Relaxed structures: Sc4Ir2Au

In Sc4Ir2Au, one Sc atom in 16 (11-fold site) was replaced by Mg, Nb or Hf. All runs used one cell of 28 atoms, in which the atoms and the lattice relaxed.

Mg substituting for Sc (11-fold site) in Sc4Ir2Au (R-3m), 1 in 16, relaxed in r2SCAN:
{"group": "R3m", "cell": {"a": 9.175, "c": 22.036}, "sites": [["Au", "3a", 0, 0, 0.9992], ["Au", "9b", 0.0067, 0.5034, 0.0005], ["Ir", "3a", 0, 0, 0.2519], ["Ir", "3a", 0, 0, 0.747], ["Ir", "9b", 0.0007, 0.5003, 0.748], ["Ir", "9b", 0.007, 0.5035, 0.2521], ["Mg", "3a", 0, 0, 0.8727], ["Sc", "3a", 0, 0, 0.13], ["Sc", "3a", 0, 0, 0.3854], ["Sc", "3a", 0, 0, 0.6201], ["Sc", "9b", 0.0006, 0.5003, 0.3801], ["Sc", "9b", 0.0025, 0.5013, 0.616], ["Sc", "9b", 0.1692, 0.3385, 0.2031], ["Sc", "9b", 0.1732, 0.3465, 0.4646]]}

Mg substituting for Sc (11-fold site) in Sc4Ir2Au (R-3m), 1 in 16, relaxed in PBEsol:
{"group": "R3m", "cell": {"a": 9.11, "c": 21.857}, "sites": [["Au", "3a", 0, 0, 0.9994], ["Au", "9b", 0.0069, 0.5034, 0.0005], ["Ir", "3a", 0, 0, 0.2524], ["Ir", "3a", 0, 0, 0.7464], ["Ir", "9b", 0.0007, 0.5004, 0.7475], ["Ir", "9b", 0.0075, 0.5038, 0.2526], ["Mg", "3a", 0, 0, 0.8724], ["Sc", "3a", 0, 0, 0.1301], ["Sc", "3a", 0, 0, 0.3856], ["Sc", "3a", 0, 0, 0.6201], ["Sc", "9b", 0.0007, 0.5003, 0.3803], ["Sc", "9b", 0.0026, 0.5013, 0.6158], ["Sc", "9b", 0.1693, 0.3385, 0.2031], ["Sc", "9b", 0.173, 0.3461, 0.4646]]}

Nb substituting for Sc (11-fold site) in Sc4Ir2Au (R-3m), 1 in 16, relaxed in r2SCAN:
{"group": "R3m", "cell": {"a": 9.178, "c": 22.106}, "sites": [["Au", "3a", 0, 0, 0.0006], ["Au", "9b", 0.1698, 0.3395, 0.3327], ["Ir", "3a", 0, 0, 0.2511], ["Ir", "3a", 0, 0, 0.7543], ["Ir", "9b", 0.1668, 0.3336, 0.082], ["Ir", "9b", 0.1741, 0.3483, 0.5836], ["Nb", "3a", 0, 0, 0.8701], ["Sc", "3a", 0, 0, 0.1296], ["Sc", "3a", 0, 0, 0.3805], ["Sc", "3a", 0, 0, 0.6169], ["Sc", "9b", 0.0023, 0.5012, 0.8697], ["Sc", "9b", 0.0032, 0.5016, 0.13], ["Sc", "9b", 0.1668, 0.3336, 0.715], ["Sc", "9b", 0.1673, 0.3347, 0.9527]]}

Nb substituting for Sc (11-fold site) in Sc4Ir2Au (R-3m), 1 in 16, relaxed in PBEsol:
{"group": "R3m", "cell": {"a": 9.106, "c": 21.933}, "sites": [["Au", "3a", 0, 0, 0.0006], ["Au", "9b", 0.1696, 0.3392, 0.3328], ["Ir", "3a", 0, 0, 0.2515], ["Ir", "3a", 0, 0, 0.7532], ["Ir", "9b", 0.1668, 0.3336, 0.0815], ["Ir", "9b", 0.1736, 0.3472, 0.5841], ["Nb", "3a", 0, 0, 0.8702], ["Sc", "3a", 0, 0, 0.1298], ["Sc", "3a", 0, 0, 0.3807], ["Sc", "3a", 0, 0, 0.6168], ["Sc", "9b", 0.0018, 0.5009, 0.8696], ["Sc", "9b", 0.0028, 0.5014, 0.13], ["Sc", "9b", 0.1669, 0.3338, 0.7153], ["Sc", "9b", 0.1674, 0.3347, 0.9525]]}

Hf substituting for Sc (11-fold site) in Sc4Ir2Au (R-3m), 1 in 16, relaxed in r2SCAN:
{"group": "R3m", "cell": {"a": 9.181, "c": 22.177}, "sites": [["Au", "3a", 0, 0, 0.0007], ["Au", "9b", 0.1687, 0.3373, 0.333], ["Hf", "3a", 0, 0, 0.8702], ["Ir", "3a", 0, 0, 0.2512], ["Ir", "3a", 0, 0, 0.7506], ["Ir", "9b", 0.1667, 0.3334, 0.0819], ["Ir", "9b", 0.1703, 0.3406, 0.5842], ["Sc", "3a", 0, 0, 0.1298], ["Sc", "3a", 0, 0, 0.3803], ["Sc", "3a", 0, 0, 0.6175], ["Sc", "9b", 0.0022, 0.5011, 0.8699], ["Sc", "9b", 0.0041, 0.502, 0.1297], ["Sc", "9b", 0.1667, 0.3333, 0.7152], ["Sc", "9b", 0.1673, 0.3347, 0.9528]]}

Hf substituting for Sc (11-fold site) in Sc4Ir2Au (R-3m), 1 in 16, relaxed in PBEsol:
{"group": "R3m", "cell": {"a": 9.112, "c": 22.006}, "sites": [["Au", "3a", 0, 0, 0.0008], ["Au", "9b", 0.1687, 0.3375, 0.333], ["Hf", "3a", 0, 0, 0.8701], ["Ir", "3a", 0, 0, 0.2517], ["Ir", "3a", 0, 0, 0.7498], ["Ir", "9b", 0.1667, 0.3335, 0.0814], ["Ir", "9b", 0.1701, 0.3403, 0.5847], ["Sc", "3a", 0, 0, 0.1298], ["Sc", "3a", 0, 0, 0.3804], ["Sc", "3a", 0, 0, 0.6171], ["Sc", "9b", 0.0023, 0.5012, 0.8698], ["Sc", "9b", 0.0043, 0.5022, 0.1297], ["Sc", "9b", 0.1667, 0.3334, 0.7155], ["Sc", "9b", 0.1674, 0.3347, 0.9527]]}
